Relaxed structures: NiCu6Al

In NiCu6Al, one Cu atom in 24 (next to 2 Al, 8 Cu and 2 Ni) was replaced by Ag, Pt or Au. All runs used one cell of 32 atoms, in which the atoms and the lattice relaxed.

NiCu6Al (P4/mmm), relaxed in r2SCAN:
{"group": "P4/mmm", "cell": {"a": 3.616, "c": 7.075}, "sites": [["Al", "1d", 0.5, 0.5, 0.5], ["Cu", "1b", 0, 0, 0.5], ["Cu", "1c", 0.5, 0.5, 0], ["Cu", "4i", 0, 0.5, 0.2444], ["Ni", "1a", 0, 0, 0]]}

NiCu6Al (P4/mmm), relaxed in PBEsol:
{"group": "P4/mmm", "cell": {"a": 3.605, "c": 7.057}, "sites": [["Al", "1d", 0.5, 0.5, 0.5], ["Cu", "1b", 0, 0, 0.5], ["Cu", "1c", 0.5, 0.5, 0], ["Cu", "4i", 0, 0.5, 0.2443], ["Ni", "1a", 0, 0, 0]]}

Ag substituting for Cu (next to 2 Al, 8 Cu and 2 Ni) in NiCu6Al (P4/mmm), 1 in 24, relaxed in r2SCAN:
32
Lattice="0 7.2636 0 -7.2767 0 0 3.6384 3.6318 7.118" pbc="T T T"
Cu -3.638 1.816 1.74
Ag 0 1.816 1.748
Cu -5.418 3.67 1.736
Cu -1.858 3.67 1.736
Cu -3.638 5.448 1.738
Cu 0 5.448 1.744
Cu -5.418 7.225 1.736
Cu -1.858 7.225 1.736
Cu -3.638 3.643 3.571
Cu 0 3.671 3.598
Al -5.447 5.448 3.571
Al -1.83 5.448 3.571
Cu 0 7.224 3.598
Cu -3.638 7.253 3.571
Al -5.418 9.08 3.593
Al -1.859 9.08 3.593
Cu -1.821 3.63 5.379
Cu 1.821 3.63 5.379
Cu -3.638 5.448 5.402
Cu 0 5.448 5.373
Cu -1.821 7.265 5.379
Cu 1.821 7.265 5.379
Cu -3.638 9.08 5.373
Cu 0 9.08 5.364
Cu -1.773 5.448 7.085
Cu 1.773 5.448 7.085
Ni -3.638 7.316 7.082
Ni 0 7.272 7.103
Cu -1.81 9.08 7.106
Cu 1.81 9.08 7.106
Ni -3.638 10.843 7.082
Ni 0 10.887 7.103

Ag substituting for Cu (next to 2 Al, 8 Cu and 2 Ni) in NiCu6Al (P4/mmm), 1 in 24, relaxed in PBEsol:
32
Lattice="0 7.239 0 -7.2517 0 0 3.6258 3.6195 7.0986" pbc="T T T"
Cu -3.626 1.81 1.734
Ag 0 1.81 1.748
Cu -5.402 3.656 1.73
Cu -1.85 3.656 1.73
Cu -3.626 5.429 1.732
Cu 0 5.429 1.737
Cu -5.402 7.202 1.73
Cu -1.85 7.202 1.73
Cu -3.626 3.629 3.56
Cu 0 3.659 3.588
Al -5.428 5.429 3.56
Al -1.824 5.429 3.56
Cu -3.626 7.229 3.56
Cu 0 7.199 3.588
Al -5.402 9.049 3.581
Al -1.85 9.049 3.581
Cu -1.815 3.618 5.365
Cu 1.815 3.618 5.365
Cu -3.626 5.429 5.387
Cu 0 5.429 5.36
Cu -1.815 7.24 5.365
Cu 1.815 7.24 5.365
Cu -3.626 9.049 5.359
Cu 0 9.049 5.351
Ni 0 3.612 7.084
Cu -1.77 5.429 7.068
Cu 1.77 5.429 7.068
Ni 0 7.246 7.084
Ni -3.626 7.287 7.066
Cu -1.805 9.049 7.086
Cu 1.805 9.049 7.086
Ni -3.626 10.81 7.066

Pt substituting for Cu (next to 2 Al, 8 Cu and 2 Ni) in NiCu6Al (P4/mmm), 1 in 24, relaxed in r2SCAN:
32
Lattice="0 7.2637 0 -7.2596 0 0 3.6298 3.6319 7.1037" pbc="T T T"
Cu -3.63 1.816 1.732
Cu -5.417 3.671 1.729
Cu -1.843 3.671 1.729
Cu -3.63 5.448 1.731
Cu 0 5.448 1.744
Cu -5.417 7.225 1.729
Cu -1.843 7.225 1.729
Pt 0 1.816 1.785
Al -1.796 1.816 3.543
Al 1.796 1.816 3.543
Cu -3.63 3.618 3.557
Cu 0 3.701 3.598
Al -5.415 5.448 3.568
Al -1.845 5.448 3.568
Cu 0 7.194 3.598
Cu -3.63 7.277 3.557
Cu -3.63 9.08 5.346
Cu -1.822 3.622 5.368
Cu 1.822 3.622 5.368
Cu -3.63 5.448 5.378
Cu 0 5.448 5.369
Cu -1.822 7.274 5.368
Cu 1.822 7.274 5.368
Cu 0 9.08 5.373
Ni 0 3.627 7.089
Cu -1.783 5.448 7.076
Cu 1.783 5.448 7.076
Ni -3.63 7.29 7.09
Ni 0 7.269 7.089
Cu -1.82 9.08 7.093
Cu 1.82 9.08 7.093
Ni -3.63 10.869 7.09

Pt substituting for Cu (next to 2 Al, 8 Cu and 2 Ni) in NiCu6Al (P4/mmm), 1 in 24, relaxed in PBEsol:
32
Lattice="0 7.2343 0 -7.2359 0 0 3.618 3.6171 7.0914" pbc="T T T"
Cu -3.618 1.809 1.728
Cu -5.4 3.654 1.726
Cu -1.836 3.654 1.726
Cu -3.618 5.426 1.728
Cu 0 5.426 1.739
Cu -5.4 7.197 1.726
Cu -1.836 7.197 1.726
Pt 0 1.809 1.781
Al -1.794 1.809 3.539
Al 1.794 1.809 3.539
Cu -3.618 3.605 3.552
Cu 0 3.683 3.589
Al -5.4 5.426 3.56
Al -1.836 5.426 3.56
Cu -3.618 7.246 3.552
Cu 0 7.168 3.589
Cu -3.618 9.043 5.34
Cu -1.816 3.608 5.36
Cu 1.816 3.608 5.36
Cu -3.618 5.426 5.369
Cu 0 5.426 5.36
Cu -1.816 7.243 5.36
Cu 1.816 7.243 5.36
Cu 0 9.043 5.363
Ni 0 3.612 7.076
Cu -1.78 5.426 7.065
Cu 1.78 5.426 7.065
Ni 0 7.239 7.076
Ni -3.618 7.259 7.078
Cu -1.813 9.043 7.08
Cu 1.813 9.043 7.08
Ni -3.618 10.827 7.078

Au substituting for Cu (next to 2 Al, 8 Cu and 2 Ni) in NiCu6Al (P4/mmm), 1 in 24, relaxed in r2SCAN:
32
Lattice="0 7.2729 0 -7.2832 0 0 3.6416 3.6364 7.1134" pbc="T T T"
Cu -3.642 1.818 1.737
Cu -5.42 3.681 1.733
Cu -1.863 3.681 1.733
Cu -3.642 5.455 1.734
Cu 0 5.455 1.744
Cu -5.42 7.229 1.733
Cu -1.863 7.229 1.733
Au 0 1.818 1.767
Cu -3.642 3.637 3.567
Cu 0 3.692 3.604
Al -5.443 5.455 3.571
Al -1.84 5.455 3.571
Cu 0 7.217 3.604
Cu -3.642 7.272 3.567
Al -5.434 9.091 3.584
Al -1.849 9.091 3.584
Cu -1.825 3.631 5.374
Cu 1.825 3.631 5.374
Cu -3.642 5.455 5.389
Cu 0 5.455 5.371
Cu -1.825 7.278 5.374
Cu 1.825 7.278 5.374
Cu -3.642 9.091 5.371
Cu 0 9.091 5.369
Ni 0 3.629 7.095
Cu -1.774 5.455 7.076
Cu 1.774 5.455 7.076
Ni -3.642 7.317 7.082
Ni 0 7.28 7.095
Cu -1.816 9.091 7.1
Cu 1.816 9.091 7.1
Ni -3.642 10.865 7.082

Au substituting for Cu (next to 2 Al, 8 Cu and 2 Ni) in NiCu6Al (P4/mmm), 1 in 24, relaxed in PBEsol:
32
Lattice="0 7.2443 0 -7.257 0 0 3.6285 3.6221 7.1" pbc="T T T"
Cu -3.628 1.811 1.733
Cu -5.402 3.664 1.729
Cu -1.855 3.664 1.729
Cu -3.628 5.433 1.73
Cu 0 5.433 1.739
Cu -5.402 7.202 1.729
Cu -1.855 7.202 1.729
Au 0 1.811 1.764
Cu -3.628 3.624 3.56
Cu 0 3.676 3.596
Al -5.424 5.433 3.563
Al -1.833 5.433 3.563
Cu -3.628 7.243 3.56
Cu 0 7.19 3.596
Al -5.414 9.055 3.578
Al -1.843 9.055 3.578
Cu -1.818 3.618 5.364
Cu 1.818 3.618 5.364
Cu -3.629 5.433 5.379
Cu 0 5.433 5.361
Cu -1.818 7.249 5.364
Cu 1.818 7.249 5.364
Cu -3.628 9.055 5.362
Cu 0 9.055 5.36
Ni 0 3.615 7.082
Cu -1.77 5.433 7.065
Cu 1.77 5.433 7.065
Ni -3.629 7.286 7.071
Ni 0 7.251 7.082
Cu -1.809 9.055 7.087
Cu 1.809 9.055 7.087
Ni -3.629 10.825 7.071
